Crystal record: SnPbSi2Ge4 (Fmm2)

This crystal was built from SnSiGe2 (Pmm2; itself made from Ge by substitution) by replacing 50% of the Sn by Pb in an ordered pattern.

The geometry is from PBEsol (GPAW, 550 eV cutoff) under symmetry constraints. Single-point runs followed with LAK (VASP). Values from the machine-learned potential PET-OMAD-S follow a separate relaxation.

Computing times, on virtual CPUs of a shared server
Method | k-points | One run
PBEsol (GPAW) | 7×7×7 | 6.2 min on 2 CPUs
LAK (VASP) | 7×7×7 | not given
PET-OMAD-S | n/a | under 1 s on 1 CPU
One run is the wall time to compute the 8-atom cell from scratch, at fixed geometry with those k-points, plus any analysis of its bands, orbitals and charges, which differs between methods.

The density of states is a broadened average over interpolated bands, and can be 20% or more from the value at the Fermi level itself.

Formation energy (eV/atom): PBEsol gives 0.155, PET-OMAD-S gives 0.154
Volume per atom (Å³): PBEsol gives 25.42, PET-OMAD-S gives 25.36
Bulk modulus (GPa): PET-OMAD-S gives 57
Density of states within 0.4 eV of E_F (states/eV per atom): PBEsol gives 0.08, LAK gives 0.03

It has no band gap in PBEsol.

At 0 K, PET-OMAD-S finds no imaginary vibration in a supercell of 64 atoms. In PBEsol it is unstable against its elements.

The crystal is orthorhombic (Fmm2). Its primitive cell in extended XYZ format, in Å:
8
Lattice="-4.1608 4.1293 0 4.1608 4.1293 0 0 -4.1293 -5.9173" pbc="T T T"
Si -0.035 0 -0.121
Si 0.035 4.129 -0.121
Ge -2.08 2.102 -2.831
Ge 2.08 2.027 -2.831
Ge 0 6.194 -1.452
Ge 0 2.065 -1.452
Pb -2.08 0 -4.471
Sn 2.08 0 -4.473